Computed properties of Ti6SnPb (P-3)

This crystal was modelled from Ti3Sn (Pm-3n) by making a 3 + 3 superlattice of Sn and Pb (111) planes.

Method
r2SCAN: meta-GGA DFT (our DFT code), gave the structure
HSE06: hybrid DFT (our DFT code), relaxed for itself
PBEsol: plane-wave DFT (our DFT code), relaxed for itself
MACE-MPA-0: machine-learned potential, relaxed for itself

Computing times, on virtual CPUs of a shared AMD EPYC server
Method | k-points | One run
r2SCAN (our DFT code) | 5×5×4 | 91 s on 2 CPUs
PBEsol (our DFT code) | 5×5×4 | 98 s on 1 CPU
rMS-RPBEl (VASP) | 5×5×4 | not given
r2SCAN+rVV10 (our DFT code) | 5×5×4 | 68 s on 4 CPUs
HSE03 (our DFT code) | 5×5×4 | 1.7 min on 16 CPUs
HSE06 (our DFT code) | 5×5×4 | 92 s on 16 CPUs
MACE-MPA-0 | n/a | under 1 s on 1 CPU
One run is the wall time to compute the 24-atom cell from scratch, at fixed geometry with those k-points, plus any analysis of its bands, orbitals and charges, which differs between methods.

HSE06 tends to make a metal's bands too wide and its moments too large, so a GGA is often nearer to measurement. The density of states is a broadened average over interpolated bands, and can be 20% or more from the value at the Fermi level itself.

Structure
The crystal is trigonal, P-3 (No. 147), with a = 7.427 Å, c = 9.106 Å. Its sites are Ti 6g (0.4264, 0.0907, 0.414), 6g (0.0766, 0.4068, 0.080), 6g (0.2526, 0.2459, 0.244); Pb 2d (1/3, 2/3, 0.328), 1b (0, 0, 1/2); Sn 1a (0, 0, 0), 2d (2/3, 1/3, 0.163).

Stability
At 0 K, PBEsol finds no imaginary vibration at the zone centre.

Properties
Method | Formation energy (eV/atom) | Volume per atom (Å³) | Bulk modulus (GPa) | Density of states within 0.4 eV of E_F (states/eV per atom)
r2SCAN | −0.233 | 18.13 | n/a | 1.37
HSE06 | −0.192 | 18.03 | n/a | 0.94
PBEsol | −0.246 | 17.62 | n/a | 1.46
MACE-MPA-0 | −0.197 | 18.21 | 109 | n/a

It has no band gap in r2SCAN, and the states at the Fermi level are mainly Ti d. It has none in HSE03 or HSE06 either.